Li2CoRhO4 (C2/m)

The starting structure is that of LiCoO2 (R-3m), with half of the Co replaced by Rh in one ordered arrangement.

Method
PBE: plane-wave DFT (Quantum ESPRESSO), gave the structure
HSE03: hybrid DFT (VASP), at the PBE geometry
PET-OMat-S: machine-learned potential, relaxed for itself
SCAN: meta-GGA DFT (VASP), at the PBE geometry

Computing times, on virtual CPUs of a shared server
Method | k-points | One run
PBE (Quantum ESPRESSO) | 10×10×5 | 3.9 min on 8 CPUs
SCAN (VASP) | 10×10×5 | not given
HSE03 (VASP) | 5×5×3 | not given
PET-OMat-S | n/a | under 1 s on 1 CPU
One run is the wall time to compute the 8-atom cell from scratch, at fixed geometry with those k-points, plus any analysis of its bands, orbitals and charges, which differs between methods.

The HSE03 k-mesh misses a band edge, which was reached by a step of 0.12 eV along the PBE bands. The properties listed below are for a state with no moment on Co.

Structure
data_Li2CoRhO4
_symmetry_space_group_name_H-M 'C2/m'
_symmetry_Int_Tables_number 12
_cell_length_a 9.535
_cell_length_b 2.944
_cell_length_c 5.167
_cell_angle_alpha 90
_cell_angle_beta 100.08
_cell_angle_gamma 90
loop_
_atom_site_label
_atom_site_fract_x
_atom_site_fract_y
_atom_site_fract_z
Li1 0.2507 0 0.2597
O1 0.1136 0 0.8508
O2 0.6083 0 0.3815
Co1 0 0 0.5
Rh1 0 0.5 0

Li has 6 O at 2.09 to 2.28 Å; Co has 6 O at 1.94 to 1.96 Å; Rh has 6 O at 2.06 Å.

Stability
At 0 K, PET-OMat-S finds no imaginary vibration in a supercell of 64 atoms.

Properties
Property | Method and value
Band gap (eV) | PBE gives 0.96, HSE03 gives 2.85, SCAN gives 1.73
Formation energy (eV/atom) | PBE gives −1.315
Volume per atom (Å³) | PBE gives 8.93, PET-OMat-S gives 8.92
Bulk modulus (GPa) | PET-OMat-S gives 126
Harmonic-mean electron mass (m_e) | SCAN gives 1.650
Harmonic-mean hole mass (m_e) | SCAN gives 2.96

In PBE the gap is indirect; the conduction edge is mainly Co d.